Relaxed structures: InAl2PAs2

Hydrostatic pressure was applied to InAl2PAs2. The atoms and the lattice relaxed at each pressure.

InAl2PAs2 (Imm2), relaxed in PBEsol (Quantum ESPRESSO):
{"group": "Imm2", "cell": {"a": 4.064, "b": 12.135, "c": 5.737}, "sites": [["Al", "4d", 0, 0.1645, 0.9955], ["As", "4d", 0, 0.3258, 0.7369], ["In", "2b", 0, 0.5, 0.0097], ["P", "2a", 0, 0, 0.7753]]}

InAl2PAs2 (Imm2), relaxed in MS1 (VASP):
{"group": "Imm2", "cell": {"a": 4.087, "b": 12.193, "c": 5.774}, "sites": [["Al", "4d", 0, 0.1642, 0.9953], ["As", "4d", 0, 0.3256, 0.7368], ["In", "2b", 0, 0.5, 0.0093], ["P", "2a", 0, 0, 0.7764]]}

InAl2PAs2 (Imm2), at 1 GPa, relaxed in PBEsol (Quantum ESPRESSO):
{"group": "Imm2", "cell": {"a": 4.046, "b": 12.08, "c": 5.711}, "sites": [["Al", "4d", 0, 0.1645, 0.0043], ["As", "4d", 0, 0.3257, 0.2631], ["In", "2b", 0, 0.5, 0.9904], ["P", "2a", 0, 0, 0.2247]]}

InAl2PAs2 (Imm2), at 1 GPa, relaxed in MS1 (VASP):
{"group": "Imm2", "cell": {"a": 4.069, "b": 12.142, "c": 5.746}, "sites": [["Al", "4d", 0, 0.1643, 0.0046], ["As", "4d", 0, 0.3256, 0.2632], ["In", "2b", 0, 0.5, 0.9908], ["P", "2a", 0, 0, 0.2236]]}

InAl2PAs2 (Imm2), at 2 GPa, relaxed in PBEsol (Quantum ESPRESSO):
{"group": "Imm2", "cell": {"a": 4.028, "b": 12.028, "c": 5.686}, "sites": [["Al", "4d", 0, 0.1645, 0.0042], ["As", "4d", 0, 0.3256, 0.2632], ["In", "2b", 0, 0.5, 0.9906], ["P", "2a", 0, 0, 0.2246]]}

InAl2PAs2 (Imm2), at 2 GPa, relaxed in MS1 (VASP):
{"group": "Imm2", "cell": {"a": 4.053, "b": 12.091, "c": 5.72}, "sites": [["Al", "4d", 0, 0.1642, 0.9956], ["As", "4d", 0, 0.3255, 0.7368], ["In", "2b", 0, 0.5, 0.0089], ["P", "2a", 0, 0, 0.7763]]}

InAl2PAs2 (Imm2), at 4 GPa, relaxed in PBEsol (Quantum ESPRESSO):
{"group": "Imm2", "cell": {"a": 3.997, "b": 11.932, "c": 5.639}, "sites": [["Al", "4d", 0, 0.1645, 0.004], ["As", "4d", 0, 0.3255, 0.2632], ["In", "2b", 0, 0.5, 0.991], ["P", "2a", 0, 0, 0.2246]]}

InAl2PAs2 (Imm2), at 4 GPa, relaxed in r2SCAN (VASP):
{"group": "Imm2", "cell": {"a": 4.003, "b": 11.957, "c": 5.658}, "sites": [["Al", "4d", 0, 0.1646, 0.9959], ["As", "4d", 0, 0.3252, 0.7363], ["In", "2b", 0, 0.5, 0.0089], ["P", "2a", 0, 0, 0.7767]]}

InAl2PAs2 (Imm2), at 4 GPa, relaxed in MS1 (VASP):
{"group": "Imm2", "cell": {"a": 4.021, "b": 11.998, "c": 5.675}, "sites": [["Al", "4d", 0, 0.1642, 0.9959], ["As", "4d", 0, 0.3253, 0.7368], ["In", "2b", 0, 0.5, 0.0083], ["P", "2a", 0, 0, 0.7762]]}
